Relaxed structures: LuCuSn

In LuCuSn, every Lu atom was replaced by Li, Ti or Sm. Each began in the structure of LuCuSn, and the atoms and the lattice relaxed within its symmetry.

LuCuSn (P63mc), relaxed in PBEsol (VASP):
{"group": "P6_3mc", "cell": {"a": 4.428, "c": 7.013}, "sites": [["Cu", "2b", "1/3", "2/3", 0.326], ["Lu", "2a", 0, 0, 0.4978], ["Sn", "2b", "1/3", "2/3", 0.7288]]}

TiCuSn (P63mc), relaxed in PBEsol (VASP):
{"group": "P6_3mc", "cell": {"a": 4.356, "c": 5.98}, "sites": [["Cu", "2b", "1/3", "2/3", 0.2922], ["Sn", "2b", "1/3", "2/3", 0.7522], ["Ti", "2a", 0, 0, 0.0082]]}

SmCuSn (P63mc), spin-polarized, relaxed in PBEsol (VASP):
{"group": "P6_3mc", "cell": {"a": 4.556, "c": 7.475}, "sites": [["Cu", "2b", "1/3", "2/3", 0.2989], ["Sm", "2a", 0, 0, 0.0097], ["Sn", "2b", "1/3", "2/3", 0.744]]}
